Crystal record: IrPd3Al4 (P4/mmm)

IrPd3Al4 was modelled from IrPd3Zn4 (P4/mmm) by replacing Zn by Al.

How was it computed?
We optimised the atoms and lattice with plane-wave r2SCAN in our DFT code, keeping the symmetry. For comparison we relaxed it with PBEsol (our DFT code).

Computing times, on virtual CPUs of a shared AMD EPYC server
Method | k-points | One run
r2SCAN (our DFT code) | 12×12×3 | 40 s on 1 CPU
PBEsol (our DFT code) | 12×12×3 | 26 s on 1 CPU
r2SCAN-L (VASP) | 12×12×3 | not given
r2SCAN+SOC (our DFT code) | 12×12×3 | 63 s on 1 CPU
HSE06 (our DFT code) | 10×10×3 | 35 s on 4 CPUs
One run is the wall time to compute the 8-atom cell from scratch, at fixed geometry with those k-points, plus any analysis of its bands, orbitals and charges, which differs between methods.

The resistivity is only the part that phonons cause in a perfect, ordered crystal, by the Boltzmann equation with harmonic phonons and no thermal expansion. In tests, half of 74 compounds measured 1.1 to 2 times r2SCAN's value, or 1.2 to 2.1 times PBEsol's, in part from their defects. A quarter measured more, carbides often several times as much, and a few about a third less than was computed. Spin-orbit coupling is left out, and can matter with Ir: in tests with Ta, W, Re, Ir and Pt, leaving it out put the resistivity 4 to 36% low. The mean over directions is the inverse of the mean conductivity, and is near a polycrystal's value.

What does the calculation predict?
Property | Method and value
Formation energy (eV/atom) | r2SCAN gives −0.927, PBEsol gives −0.899
Volume per atom (Å³) | r2SCAN gives 14.00, PBEsol gives 13.90
Resistivity from phonons at 300 K (mean over directions), in μΩ cm | r2SCAN gives 11.1, PBEsol gives 12.0
Bulk modulus (GPa) | PBEsol gives 187

It has no band gap in r2SCAN. It has none in HSE06 either.

What is known of its stability?
At 0 K, r2SCAN finds no imaginary vibration in a supercell of 256 atoms.

Where are the atoms?
data_IrPd3Al4
_symmetry_space_group_name_H-M 'P4/mmm'
_symmetry_Int_Tables_number 123
_cell_length_a 2.975
_cell_length_b 2.975
_cell_length_c 12.654
_cell_angle_alpha 90
_cell_angle_beta 90
_cell_angle_gamma 90
loop_
_atom_site_label
_atom_site_fract_x
_atom_site_fract_y
_atom_site_fract_z
Al1 0.5 0.5 0.1216
Al2 0.5 0.5 0.3744
Pd1 0 0 0.5
Pd2 0 0 0.2482
Ir1 0 0 0